Relaxed structures: C10H14N4O3

Hydrostatic pressure was applied to C10H14N4O3. The atoms and the lattice relaxed at each pressure.

C10H14N4O3 (P-1), unstable to distortion according to a learned potential, relaxed in rVV10 (our DFT code):
{"group": "P-1", "cell": {"a": 4.693, "b": 8.55, "c": 14.694, "alpha": 102.11, "beta": 91.76, "gamma": 97.02}, "sites": [["C", "2i", 0.0552, 0.7162, 0.3275], ["C", "2i", 0.0955, 0.7875, 0.4975], ["C", "2i", 0.1449, 0.3279, 0.4985], ["C", "2i", 0.1879, 0.395, 0.669], ["C", "2i", 0.1911, 0.8067, 0.4115], ["C", "2i", 0.2458, 0.1274, 0.2031], ["C", "2i", 0.3001, 0.9063, 0.0725], ["C", "2i", 0.4275, 0.0617, 0.7802], ["C", "2i", 0.4465, 0.0755, 0.2585], ["C", "2i", 0.4974, 0.1469, 0.8712], ["H", "2i", 0.0314, 0.0836, 0.0723], ["H", "2i", 0.0655, 0.7242, 0.8016], ["H", "2i", 0.1144, 0.2969, 0.3059], ["H", "2i", 0.1321, 0.7303, 0.2602], ["H", "2i", 0.1988, 0.859, 0.5628], ["H", "2i", 0.238, 0.4803, 0.9945], ["H", "2i", 0.242, 0.6405, 0.9582], ["H", "2i", 0.2702, 0.1029, 0.7374], ["H", "2i", 0.2889, 0.4701, 0.8108], ["H", "2i", 0.3773, 0.8952, 0.409], ["H", "2i", 0.3999, 0.2538, 0.9008], ["H", "2i", 0.4573, 0.4965, 0.5794], ["H", "2i", 0.4633, 0.4513, 0.2582], ["H", "2i", 0.4955, 0.1427, 0.3298], ["N", "2i", 0.1164, 0.2624, 0.234], ["N", "2i", 0.1822, 0.0438, 0.1135], ["N", "2i", 0.2784, 0.4126, 0.5836], ["N", "2i", 0.3366, 0.4889, 0.7459], ["O", "2i", 0.2154, 0.8381, 0.988], ["O", "2i", 0.2436, 0.521, 0.9372], ["O", "2i", 0.249, 0.3603, 0.4241]]}

C10H14N4O3 (P-1), unstable to distortion according to a learned potential, relaxed in HSE06+D3(BJ) (our DFT code):
{"group": "P-1", "cell": {"a": 4.763, "b": 8.657, "c": 14.547, "alpha": 102.05, "beta": 92.05, "gamma": 96.48}, "sites": [["C", "2i", 0.0358, 0.7091, 0.3271], ["C", "2i", 0.0723, 0.7821, 0.4975], ["C", "2i", 0.1597, 0.3315, 0.4986], ["C", "2i", 0.1651, 0.7992, 0.4113], ["C", "2i", 0.198, 0.4003, 0.6688], ["C", "2i", 0.244, 0.1228, 0.2034], ["C", "2i", 0.2891, 0.9057, 0.0729], ["C", "2i", 0.4384, 0.0647, 0.7808], ["C", "2i", 0.4413, 0.0707, 0.2585], ["C", "2i", 0.4895, 0.852, 0.1284], ["H", "2i", 0.0314, 0.0814, 0.0732], ["H", "2i", 0.0584, 0.7303, 0.8006], ["H", "2i", 0.1112, 0.7222, 0.2597], ["H", "2i", 0.1267, 0.2931, 0.3062], ["H", "2i", 0.1717, 0.853, 0.5628], ["H", "2i", 0.2355, 0.6444, 0.9585], ["H", "2i", 0.2365, 0.488, 0.9941], ["H", "2i", 0.2833, 0.1065, 0.7385], ["H", "2i", 0.2934, 0.4789, 0.8105], ["H", "2i", 0.345, 0.8863, 0.4086], ["H", "2i", 0.4164, 0.2533, 0.9018], ["H", "2i", 0.458, 0.4982, 0.5795], ["H", "2i", 0.4677, 0.4458, 0.2595], ["H", "2i", 0.4928, 0.1365, 0.3298], ["N", "2i", 0.1199, 0.2555, 0.2344], ["N", "2i", 0.1779, 0.041, 0.1143], ["N", "2i", 0.2857, 0.4157, 0.5835], ["N", "2i", 0.3404, 0.4944, 0.7452], ["O", "2i", 0.2032, 0.8394, 0.9894], ["O", "2i", 0.2416, 0.5289, 0.9377], ["O", "2i", 0.2612, 0.3617, 0.4246]]}

C10H14N4O3 (P-1), at 2 GPa, relaxed in rVV10 (our DFT code):
{"group": "P-1", "cell": {"a": 4.529, "b": 8.137, "c": 14.443, "alpha": 101.17, "beta": 91.99, "gamma": 97.73}, "sites": [["C", "2i", 0.0847, 0.7356, 0.3305], ["C", "2i", 0.1196, 0.8028, 0.5026], ["C", "2i", 0.1308, 0.3198, 0.4953], ["C", "2i", 0.1731, 0.3796, 0.6675], ["C", "2i", 0.2243, 0.8269, 0.4162], ["C", "2i", 0.2537, 0.1412, 0.2011], ["C", "2i", 0.3143, 0.9082, 0.0735], ["C", "2i", 0.4031, 0.0496, 0.7767], ["C", "2i", 0.4632, 0.0923, 0.2595], ["C", "2i", 0.4746, 0.143, 0.8678], ["H", "2i", 0.0296, 0.0888, 0.0689], ["H", "2i", 0.073, 0.7099, 0.8092], ["H", "2i", 0.1012, 0.312, 0.3017], ["H", "2i", 0.1668, 0.7526, 0.2627], ["H", "2i", 0.2225, 0.8763, 0.5694], ["H", "2i", 0.2344, 0.4663, 0.996], ["H", "2i", 0.2382, 0.0886, 0.7317], ["H", "2i", 0.2504, 0.6339, 0.9581], ["H", "2i", 0.2751, 0.4501, 0.8114], ["H", "2i", 0.3729, 0.2542, 0.8956], ["H", "2i", 0.42, 0.92, 0.4149], ["H", "2i", 0.458, 0.4665, 0.2563], ["H", "2i", 0.4582, 0.4924, 0.5792], ["H", "2i", 0.4882, 0.8345, 0.6691], ["N", "2i", 0.1146, 0.2805, 0.229], ["N", "2i", 0.1898, 0.0505, 0.1115], ["N", "2i", 0.2694, 0.4035, 0.5819], ["N", "2i", 0.3319, 0.4704, 0.746], ["O", "2i", 0.2271, 0.8337, 0.9881], ["O", "2i", 0.2393, 0.3591, 0.4205], ["O", "2i", 0.2405, 0.5078, 0.9371]]}

C10H14N4O3 (P-1), at 2 GPa, relaxed in LDA (CP2K):
{"group": "P-1", "cell": {"a": 4.459, "b": 7.903, "c": 14.132, "alpha": 101.54, "beta": 91.4, "gamma": 97.55}, "sites": [["C", "2i", 0.0822, 0.733, 0.3261], ["C", "2i", 0.1182, 0.7992, 0.5006], ["C", "2i", 0.1352, 0.3237, 0.4982], ["C", "2i", 0.18, 0.3829, 0.6719], ["C", "2i", 0.2246, 0.8237, 0.4128], ["C", "2i", 0.2514, 0.144, 0.2034], ["C", "2i", 0.3101, 0.9098, 0.0726], ["C", "2i", 0.4004, 0.0521, 0.7785], ["C", "2i", 0.4666, 0.0928, 0.26], ["C", "2i", 0.4771, 0.1458, 0.8712], ["H", "2i", 0.0142, 0.0946, 0.0688], ["H", "2i", 0.0796, 0.6982, 0.7997], ["H", "2i", 0.1147, 0.3178, 0.3124], ["H", "2i", 0.1681, 0.7507, 0.2566], ["H", "2i", 0.2221, 0.8733, 0.5694], ["H", "2i", 0.2239, 0.4705, 0.999], ["H", "2i", 0.2309, 0.0942, 0.7341], ["H", "2i", 0.2455, 0.6456, 0.9587], ["H", "2i", 0.2795, 0.4551, 0.82], ["H", "2i", 0.3768, 0.2619, 0.9016], ["H", "2i", 0.4259, 0.9182, 0.4115], ["H", "2i", 0.444, 0.4611, 0.2513], ["H", "2i", 0.4751, 0.4993, 0.5804], ["H", "2i", 0.4829, 0.8314, 0.6667], ["N", "2i", 0.1146, 0.2858, 0.2358], ["N", "2i", 0.1835, 0.0533, 0.1124], ["N", "2i", 0.2764, 0.4073, 0.5849], ["N", "2i", 0.3412, 0.4716, 0.7514], ["O", "2i", 0.2217, 0.8347, 0.985], ["O", "2i", 0.2363, 0.5121, 0.9383], ["O", "2i", 0.2479, 0.3642, 0.4219]]}
